Relaxed structures: TaWCo4

In TaWCo4, the spins of the Co atoms were started parallel, alternating in sign from one plane of Co to the next, or absent. The atoms, the lattice and the sizes of the moments relaxed in each state.

TaWCo4 (F-43m), spins ferromagnetic, relaxed in PBE (GPAW):
{"group": "F-43m", "cell": {"a": 6.675}, "sites": [["Co", "16e", 0.1247, 0.1247, 0.6247], ["Ta", "4a", 0, 0, 0], ["W", "4c", 0.25, 0.25, 0.25]]}

TaWCo4 (F-43m), spins alternating (001) planes, relaxed in PBE (GPAW):
{"group": "F-43m", "cell": {"a": 6.673}, "sites": [["Co", "16e", 0.1247, 0.1247, 0.3753], ["Ta", "4a", 0, 0, 0], ["W", "4d", 0.25, 0.25, 0.75]]}

TaWCo4 (F-43m), no spin, relaxed in PBE (GPAW):
{"group": "F-43m", "cell": {"a": 6.673}, "sites": [["Co", "16e", 0.1247, 0.1247, 0.6247], ["Ta", "4a", 0, 0, 0], ["W", "4c", 0.25, 0.25, 0.25]]}
